CaLaY2Te4 (P2/m)

The starting structure is a calculated one from the Alexandria database (agm004817056).

How was it computed?
r2SCAN: meta-GGA DFT (our DFT code), gave the structure
HSE06: hybrid DFT (our DFT code), at the r2SCAN geometry
PBEsol: plane-wave DFT (our DFT code), relaxed for itself
PET-OMAD-S: machine-learned potential, relaxed for itself

Computing times, on virtual CPUs of a shared AMD EPYC server
Method | k-points | One run
r2SCAN (our DFT code) | 5×8×5 | 82 s on 1 CPU
r2SCAN (VASP) | 5×8×5 | not given
PBEsol (our DFT code) | 5×8×5 | 64 s on 1 CPU
r2SCAN+SOC (our DFT code) | 5×8×5 | 62 s on 4 CPUs
HSE06 (our DFT code) | 4×7×4 | 58 s on 4 CPUs
PET-OMAD-S | n/a | under 1 s on 1 CPU
One run is the wall time to compute the 8-atom cell from scratch, at fixed geometry with those k-points, plus any analysis of its bands, orbitals and charges, which differs between methods.

HSE06 tends to make a metal's bands too wide and its moments too large, so a GGA is often nearer to measurement. The density of states is a broadened average over interpolated bands, and can be 20% or more from the value at the Fermi level itself. The k-mesh alone can make changes of about 3% in the density of states, so its trend here is hardly resolved.

Where are the atoms?
The crystal is monoclinic (P2/m). Its primitive cell in POSCAR format:
CaLaY2Te4
1.0
-2.5345 0 -7.2859
0 4.4278 0
7.7291 0 0.0011
Ca Y Te La
1 2 4 1
Direct
0 0 0
0.5 0.5 0
0.5 0 0.5
0.2622 0 0.7599
0.7378 0 0.2401
0.2585 0.5 0.2473
0.7415 0.5 0.7527
0 0.5 0.5

What does the calculation predict?
Property | r2SCAN | HSE06 | PBEsol | PET-OMAD-S
Formation energy (eV/atom) | −1.697 | n/a | −1.496 | −1.459
Volume per atom (Å³) | 31.17 | n/a | 29.82 | 29.66
Bulk modulus (GPa) | n/a | n/a | 59 | 59
Density of states at E_F (states/eV per atom) | 0.53 | 0.45 | 0.52 | n/a
Shear modulus (GPa) | n/a | n/a | 28 | 20
Debye temperature from elasticity (K) | n/a | n/a | 229 | 196
Highest phonon at Γ (cm⁻¹) | n/a | n/a | 179 | 178

It has no band gap in r2SCAN. It has none in HSE06 either.

What is known of its stability?
At 0 K, PBEsol finds no imaginary vibration at the zone centre.